Relaxed structures: Ga3Al2PSb4

Films of Ga3Al2PSb4 with (11-20) faces were cut to different thicknesses. Each has the bulk's composition, and bare surfaces. Indices refer to the conventional cell of the ordered crystal (R3m). The in-plane lattice was held at the bulk's, and all atoms relaxed.

The (11-20) surface of Ga3Al2PSb4 (R3m), 4.2 Å film, relaxed in r2SCAN:
20
Lattice="17.5813 -0.0025 0 -1.0315 7.3073 0 0 0 15.1223" pbc="T T F"
Sb 11.534 0.105 6.129
Sb 14.629 3.187 6.147
Sb 7.343 4.402 6.162
Sb 0.232 6.214 6.169
P 4.318 1.656 6.696
Ga 13.806 0.913 7.225
Al 16.931 3.95 7.246
Al 9.639 5.171 7.279
Ga 2.518 6.85 7.318
Ga 6.452 2.247 7.385
Ga 5.937 5.901 7.738
Al 10.155 1.517 7.843
Ga 3.034 3.196 7.804
Al 17.447 0.296 7.876
Ga 13.29 4.567 7.898
P 3.802 5.31 8.426
Sb 7.859 0.748 8.961
Sb 0.748 2.56 8.954
Sb 11.018 3.759 8.994
Sb 14.113 6.841 8.976

The (11-20) surface of Ga3Al2PSb4 (R3m), 4.2 Å film, relaxed in PBEsol:
20
Lattice="17.532 0 0 -1.0276 7.2795 0 0 0 15.1223" pbc="T T F"
Sb 11.512 0.1 6.12
Sb 14.6 3.163 6.141
Sb 7.33 4.382 6.157
Sb 0.237 6.181 6.151
P 4.304 1.656 6.67
Ga 13.762 0.913 7.249
Al 16.876 3.947 7.278
Al 9.603 5.166 7.308
Ga 2.507 6.829 7.321
Ga 6.431 2.241 7.394
Ga 5.918 5.881 7.729
Al 17.39 0.308 7.845
Al 10.117 1.526 7.814
Ga 3.021 3.189 7.801
Ga 13.248 4.553 7.873
P 3.79 5.296 8.452
Sb 7.843 0.742 8.965
Sb 0.751 2.541 8.972
Sb 10.998 3.74 9.003
Sb 14.086 6.802 8.981

The (11-20) surface of Ga3Al2PSb4 (R3m), 6.4 Å film, relaxed in r2SCAN:
30
Lattice="17.5813 -0.0025 0 -1.0315 7.3073 0 0 0 17.2446" pbc="T T F"
Sb 11.337 0.364 6.165
Sb 14.47 3.356 6.178
Sb 7.013 4.747 6.196
Sb 0.194 6.309 6.172
P 4.157 1.752 6.574
Ga 13.83 0.892 6.855
Ga 6.38 2.309 6.93
Al 16.988 3.878 6.858
Al 9.544 5.238 6.873
Ga 2.627 6.795 7.075
Sb 7.824 0.887 8.622
Al 10.507 1.166 8.622
Sb 0.762 2.442 8.622
Ga 3.415 2.822 8.622
Sb 10.959 3.819 8.622
Ga 13.643 4.167 8.622
P 3.762 5.33 8.622
Ga 6.153 5.603 8.622
Sb 14.188 6.788 8.622
Al -0.697 7.093 8.622
Ga 2.627 6.795 10.17
Ga 6.38 2.309 10.315
Ga 13.83 0.892 10.39
Al 16.988 3.878 10.386
Al 9.544 5.238 10.371
P 4.157 1.752 10.67
Sb 7.013 4.747 11.048
Sb 11.337 0.364 11.08
Sb 14.47 3.356 11.067
Sb 0.194 6.309 11.072

The (11-20) surface of Ga3Al2PSb4 (R3m), 6.4 Å film, relaxed in PBEsol:
30
Lattice="17.532 0 0 -1.0276 7.2795 0 0 0 17.2446" pbc="T T F"
Sb 11.313 0.374 6.161
Sb 14.421 3.356 6.181
Sb 6.98 4.75 6.201
Sb 0.193 6.292 6.162
P 4.136 1.752 6.564
Ga 13.796 0.898 6.888
Al 16.928 3.882 6.909
Al 9.499 5.24 6.924
Ga 6.359 2.315 6.956
Ga 2.611 6.774 7.098
Sb 7.813 0.879 8.622
Al 10.505 1.12 8.622
Sb 0.772 2.408 8.622
Ga 3.429 2.8 8.622
Sb 10.93 3.785 8.622
Ga 13.616 4.123 8.622
P 3.746 5.301 8.622
Ga 6.136 5.565 8.622
Sb 14.167 6.748 8.622
Al -0.659 7.018 8.622
Ga 2.611 6.774 10.147
Ga 6.359 2.315 10.289
Al 16.928 3.882 10.335
Al 9.499 5.24 10.321
Ga 13.796 0.898 10.357
P 4.136 1.752 10.68
Sb 6.98 4.75 11.044
Sb 11.313 0.374 11.084
Sb 14.421 3.356 11.064
Sb 0.193 6.292 11.082

The (11-20) surface of Ga3Al2PSb4 (R3m), 8.5 Å film, relaxed in r2SCAN:
40
Lattice="17.5813 -0.0025 0 -1.0315 7.3073 0 0 0 19.3669" pbc="T T F"
Sb 11.298 0.379 6.077
Sb 14.502 3.361 6.11
Sb 7.009 4.723 6.143
Sb 0.229 6.31 6.123
P 4.139 1.754 6.715
Ga 13.746 0.959 6.899
Al 16.968 3.939 6.943
Al 9.496 5.299 6.936
Ga 6.351 2.353 7.06
Ga 2.569 6.81 7.254
Al -0.838 7.206 8.413
Al 10.421 1.265 8.454
Ga 13.577 4.264 8.451
Ga 6.108 5.665 8.482
Sb 10.934 3.88 8.645
Sb 14.086 6.865 8.648
Sb 7.771 0.921 8.698
Sb 0.714 2.503 8.703
Ga 3.364 2.881 8.664
P 3.748 5.364 8.711
Sb 11.45 0.226 10.722
P 4.264 1.711 10.656
Sb 14.602 3.212 10.719
Sb 7.255 4.575 10.669
Sb 0.198 6.157 10.664
Ga 2.848 6.535 10.703
Ga 14.093 0.611 10.916
Ga 6.624 2.011 10.885
Al 9.906 4.918 10.913
Al -0.323 3.553 10.954
Ga 3.085 3.157 12.113
Ga 5.836 6.007 12.307
Al 17.484 0.286 12.424
Al 10.012 1.645 12.431
Ga 13.23 4.612 12.468
P 3.623 5.408 12.652
Sb 7.524 1.07 13.224
Sb 0.745 2.656 13.244
Sb 10.782 4.032 13.29
Sb 13.987 7.015 13.257

The (11-20) surface of Ga3Al2PSb4 (R3m), 8.5 Å film, relaxed in PBEsol:
40
Lattice="17.532 0 0 -1.0276 7.2795 0 0 0 19.3669" pbc="T T F"
Sb 11.266 0.379 6.068
Sb 14.463 3.356 6.112
Sb 6.99 4.712 6.144
Sb 0.234 6.286 6.109
P 4.116 1.751 6.723
Ga 13.697 0.969 6.929
Al 16.908 3.946 6.997
Al 9.457 5.297 6.991
Ga 6.329 2.355 7.093
Ga 2.549 6.786 7.284
Al 10.402 1.246 8.445
Ga 13.547 4.245 8.448
Al -0.83 7.166 8.395
Ga 6.095 5.639 8.476
Sb 7.755 0.914 8.715
Sb 0.718 2.484 8.729
Ga 3.36 2.872 8.679
Sb 10.915 3.855 8.664
P 3.742 5.336 8.72
Sb 14.051 6.84 8.66
P 4.256 1.696 10.647
Sb 0.204 6.123 10.638
Sb 11.429 0.216 10.703
Sb 14.565 3.2 10.707
Sb 7.242 4.554 10.652
Ga 2.846 6.512 10.688
Ga 14.061 0.605 10.919
Ga 6.609 1.999 10.891
Al 9.888 4.886 10.922
Al -0.316 3.527 10.972
Ga 3.063 3.146 12.083
Ga 5.816 5.995 12.274
Al 17.422 0.306 12.37
Al 9.97 1.658 12.376
Ga 13.183 4.609 12.438
P 3.602 5.391 12.644
Sb 7.504 1.072 13.223
Sb 0.748 2.646 13.258
Sb 10.752 4.019 13.299
Sb 13.949 6.996 13.255
